Trigonal Ir2Rh3Ag from first principles

Ir2Rh3Ag was built from Ir2Co3Ag (P3m1; itself made from Co by substitution) by replacing Co by Rh.

PBEsol: plane-wave DFT (VASP), gave the structure
PET-OMat-S: machine-learned potential, relaxed for itself
r2SCAN: meta-GGA DFT (GPAW), relaxed for itself

Computing times, on virtual CPUs of a shared Intel Xeon server
Method | k-points | One run
PBEsol (VASP) | 16×16×3 | not given
OFR2 (VASP) | 16×16×3 | not given
r2SCAN (GPAW) | 16×16×3 | 3.7 min on 8 CPUs
PET-OMat-S | n/a | under 1 s on 1 CPU
One run is the wall time to compute the 6-atom cell from scratch, at fixed geometry with those k-points, plus any analysis of its bands, orbitals and charges, which differs between methods.

The density of states is a broadened average over interpolated bands, and can be 20% or more from the value at the Fermi level itself.

Trigonal, P3m1 (No. 156), with a = 2.715 Å, c = 13.369 Å
Rh 1c (2/3, 1/3, 0.2495), 1b (1/3, 2/3, 0.4116), 1c (2/3, 1/3, 0.9285)
Ag 1b (1/3, 2/3, 0.7511)
Ir 1b (1/3, 2/3, 0.0882), 1c (2/3, 1/3, 0.5710)

Property | Method and value
Formation energy (eV/atom) | PBEsol gives 0.118, PET-OMat-S gives 0.119, r2SCAN gives 0.127
Volume per atom (Å³) | PBEsol gives 14.22, PET-OMat-S gives 14.80, r2SCAN gives 14.61
Bulk modulus (GPa) | PET-OMat-S gives 221
Density of states at E_F (states/eV per atom) | PBEsol gives 1.23, r2SCAN gives 1.24

It has no band gap in PBEsol, and the states at the Fermi level are mainly Rh d and Ir d.

At 0 K, PET-OMat-S finds no imaginary vibration at the zone centre. In PBEsol it is unstable against its elements.